Relaxed structures: CdIn2O4

Biaxial strain was applied to CdIn2O4 in the (001) plane. Positive strain is tensile. The atoms and the rest of the lattice relaxed, so that the only stress is the imposed one.

CdIn2O4 (Fd-3m), -1.5% biaxial strain in the (001) plane, relaxed in PBEsol (Quantum ESPRESSO):
{"group": "I4_1/amd", "origin": 2, "cell": {"a": 6.393, "c": 9.366}, "sites": [["Cd", "4a", 0, 0.25, 0.875], ["In", "8d", 0, 0, 0.5], ["O", "16h", 0, 0.022, 0.2665]]}

CdIn2O4 (Fd-3m), -0.75% biaxial strain in the (001) plane, relaxed in PBEsol (Quantum ESPRESSO):
{"group": "I4_1/amd", "origin": 2, "cell": {"a": 6.442, "c": 9.274}, "sites": [["Cd", "4a", 0, 0.25, 0.875], ["In", "8d", 0, 0, 0.5], ["O", "16h", 0, 0.0241, 0.2648]]}

CdIn2O4 (Fd-3m), +0.75% biaxial strain in the (001) plane, relaxed in PBEsol (Quantum ESPRESSO):
{"group": "I4_1/amd", "origin": 2, "cell": {"a": 6.539, "c": 9.086}, "sites": [["Cd", "4a", 0, 0.25, 0.875], ["In", "8d", 0, 0, 0.5], ["O", "16h", 0, 0.028, 0.2613]]}

CdIn2O4 (Fd-3m), +1.5% biaxial strain in the (001) plane, relaxed in PBEsol (Quantum ESPRESSO):
{"group": "I4_1/amd", "origin": 2, "cell": {"a": 6.588, "c": 8.992}, "sites": [["Cd", "4a", 0, 0.25, 0.875], ["In", "8d", 0, 0, 0.5], ["O", "16h", 0, 0.0298, 0.2595]]}

CdIn2O4 (Fd-3m), +1.5% biaxial strain in the (001) plane, other dimensions held, relaxed in PBEsol (Quantum ESPRESSO):
{"group": "I4_1/amd", "origin": 2, "cell": {"a": 6.588, "c": 9.179}, "sites": [["Cd", "4a", 0, 0.25, 0.875], ["In", "8d", 0, 0, 0.5], ["O", "16h", 0, 0.0283, 0.2621]]}
